Computed properties of ZnBiP (I212121)

This crystal was built from CdAsP (I212121) by replacing Cd by Zn, then replacing As by Bi.

The DFT code relaxed the cell in r2SCAN, with the DFT code's soft PAW datasets, plane waves to 500 eV, Gaussian smearing of 0.1 eV. A copy was also relaxed with the hybrid HSE06, PBEsol and the machine-learned potential MACE-MPA-0.

Computing times, on virtual CPUs of a shared AMD EPYC server
Method | k-points | One run
r2SCAN | 10×10×10 | 2.5 min on 1 CPU
PBEsol | 10×10×10 | 2.8 min on 1 CPU
r2SCAN+SOC | 10×10×10 | 2.4 min on 2 CPUs
HSE06 | 10×10×10 | 64 s on 16 CPUs
MACE-MPA-0 | n/a | under 1 s on 1 CPU
One run is the wall time to compute the 6-atom cell from scratch, at fixed geometry with those k-points, plus any analysis of its bands, orbitals and charges, which differs between methods.

The formation energy's elemental references include orthorhombic P. HSE06 tends to make a metal's bands too wide and its moments too large, so a GGA is often nearer to measurement. The density of states is a broadened average over interpolated bands, and can be 20% or more from the value at the Fermi level itself.

The crystal is orthorhombic (I212121). Its primitive cell in POSCAR format:
ZnBiP
1.0
-2.2943 3.5837 4.3382
2.2943 -3.5837 4.3382
2.2942 3.5838 -4.3382
P Bi Zn
2 2 2
Direct
0.932 0.182 0.75
0.568 0.318 0.25
0.5018 0.75 0.2518
0.9982 0.25 0.2482
0.25 0.9207 0.6707
0.75 0.5793 0.8293

Property | r2SCAN | HSE06 | PBEsol | MACE-MPA-0
Formation energy (eV/atom) | 0.016 | 0.004 | 0.053 | 0.053
Volume per atom (Å³) | 23.78 | 23.82 | 22.77 | 24.87
Bulk modulus (GPa) | n/a | 43 | n/a | 39
Density of states at E_F (states/eV per atom) | 0.02 | 0.02 | 0.03 | n/a
Shear modulus (GPa) | n/a | 29 | n/a | 19
Debye temperature from elasticity (K) | n/a | 232 | n/a | 189
Highest phonon at Γ (cm⁻¹) | 332 | 337 | 331 | 268

It has no band gap in r2SCAN, and the states at the Fermi level are mainly Bi p and Zn s. It has none in HSE06 either.

At 0 K, r2SCAN finds no imaginary vibration at the zone centre.